Relaxed structures: Hf2ZrTiO8

In Hf2ZrTiO8, every O atom was replaced by S or Se. Each began in the structure of Hf2ZrTiO8, and the atoms and the lattice relaxed within its symmetry.

Hf2ZrTiO8 (P-42m), relaxed in revPBE (SIESTA):
{"group": "P-42m", "cell": {"a": 5.12, "c": 5.125}, "sites": [["Hf", "2e", 0, 0.5, 0], ["O", "4n", 0.2111, 0.2111, 0.7131], ["O", "4n", 0.2935, 0.2935, 0.205], ["Ti", "1c", 0, 0, 0.5], ["Zr", "1b", 0.5, 0.5, 0.5]]}

Hf2ZrTiS8 (P-42m), unstable to distortion according to a learned potential, relaxed in revPBE (SIESTA):
{"group": "P-42m", "cell": {"a": 6.228, "c": 6.319}, "sites": [["Hf", "2e", 0, 0.5, 0], ["S", "4n", 0.2221, 0.2221, 0.7091], ["S", "4n", 0.2914, 0.2914, 0.1983], ["Ti", "1c", 0, 0, 0.5], ["Zr", "1b", 0.5, 0.5, 0.5]]}

Hf2ZrTiSe8 (P-42m), unstable to distortion according to a learned potential, relaxed in revPBE (SIESTA):
{"group": "P-42m", "cell": {"a": 6.584, "c": 6.731}, "sites": [["Hf", "2e", 0, 0.5, 0], ["Se", "4n", 0.2268, 0.2268, 0.7046], ["Se", "4n", 0.2861, 0.2861, 0.1969], ["Ti", "1c", 0, 0, 0.5], ["Zr", "1b", 0.5, 0.5, 0.5]]}
